Relaxed structures: PdCu2In

One point defect at a time was put into PdCu2In: Cu-on-Pd antisite; In vacancy. The perfect cell has 32 atoms. Its lattice was held, and the atoms relaxed.

PdCu2In (P4/mmm), relaxed in r2SCAN+SOC:
{"group": "P4/mmm", "cell": {"a": 3.903, "c": 3.816}, "sites": [["Cu", "2e", 0, 0.5, 0.5], ["In", "1c", 0.5, 0.5, 0], ["Pd", "1a", 0, 0, 0]]}

A neutral Cu-on-Pd antisite in PdCu2In (P4/mmm), 32-atom cell, relaxed in r2SCAN:
{"group": "I4/mmm", "cell": {"a": 7.799, "c": 15.299}, "sites": [["Cu", "2a", 0, 0, 0], ["Cu", "16n", 0, 0.2448, 0.1236], ["Cu", "16n", 0, 0.2511, 0.3754], ["In", "8f", 0.25, 0.25, 0.25], ["In", "8h", 0.2495, 0.2495, 0], ["Pd", "2b", 0, 0, 0.5], ["Pd", "4c", 0, 0.5, 0], ["Pd", "4d", 0, 0.5, 0.25], ["Pd", "4e", 0, 0, 0.2517]]}

A neutral Cu-on-Pd antisite in PdCu2In (P4/mmm), 32-atom cell, relaxed in PBEsol:
{"group": "I4/mmm", "cell": {"a": 7.757, "c": 15.2}, "sites": [["Cu", "2a", 0, 0, 0], ["Cu", "16n", 0, 0.2452, 0.1237], ["Cu", "16n", 0, 0.251, 0.3754], ["In", "8f", 0.25, 0.25, 0.25], ["In", "8h", 0.2494, 0.2494, 0], ["Pd", "2b", 0, 0, 0.5], ["Pd", "4c", 0, 0.5, 0], ["Pd", "4d", 0, 0.5, 0.25], ["Pd", "4e", 0, 0, 0.2517]]}

A neutral Cu-on-Pd antisite in PdCu2In (P4/mmm), 32-atom cell, relaxed in r2SCAN+SOC:
{"group": "I4/mmm", "cell": {"a": 7.805, "c": 15.265}, "sites": [["Cu", "2a", 0, 0, 0], ["Cu", "16n", 0, 0.2448, 0.1236], ["Cu", "16n", 0, 0.2511, 0.3754], ["In", "8f", 0.25, 0.25, 0.25], ["In", "8h", 0.2495, 0.2495, 0], ["Pd", "2b", 0, 0, 0.5], ["Pd", "4c", 0, 0.5, 0], ["Pd", "4d", 0, 0.5, 0.25], ["Pd", "4e", 0, 0, 0.2517]]}

A neutral In vacancy in PdCu2In (P4/mmm), 32-atom cell, relaxed in r2SCAN:
{"group": "I4/mmm", "cell": {"a": 7.799, "c": 15.299}, "sites": [["Cu", "16n", 0, 0.2401, 0.3796], ["Cu", "16n", 0, 0.2497, 0.1247], ["In", "2a", 0, 0, 0], ["In", "4c", 0, 0.5, 0], ["In", "4d", 0, 0.5, 0.25], ["In", "4e", 0, 0, 0.251], ["Pd", "8f", 0.25, 0.25, 0.25], ["Pd", "8h", 0.2464, 0.2464, 0.5]]}

A neutral In vacancy in PdCu2In (P4/mmm), 32-atom cell, relaxed in PBEsol:
{"group": "I4/mmm", "cell": {"a": 7.757, "c": 15.2}, "sites": [["Cu", "16n", 0, 0.24, 0.3795], ["Cu", "16n", 0, 0.2499, 0.1246], ["In", "2a", 0, 0, 0], ["In", "4c", 0, 0.5, 0], ["In", "4d", 0, 0.5, 0.25], ["In", "4e", 0, 0, 0.2508], ["Pd", "8f", 0.25, 0.25, 0.25], ["Pd", "8h", 0.2464, 0.2464, 0.5]]}

A neutral In vacancy in PdCu2In (P4/mmm), 32-atom cell, relaxed in r2SCAN+SOC:
{"group": "I4/mmm", "cell": {"a": 7.805, "c": 15.265}, "sites": [["Cu", "16n", 0, 0.2401, 0.3796], ["Cu", "16n", 0, 0.2496, 0.1247], ["In", "2a", 0, 0, 0], ["In", "4c", 0, 0.5, 0], ["In", "4d", 0, 0.5, 0.25], ["In", "4e", 0, 0, 0.2511], ["Pd", "8f", 0.25, 0.25, 0.25], ["Pd", "8h", 0.2467, 0.2467, 0.5]]}
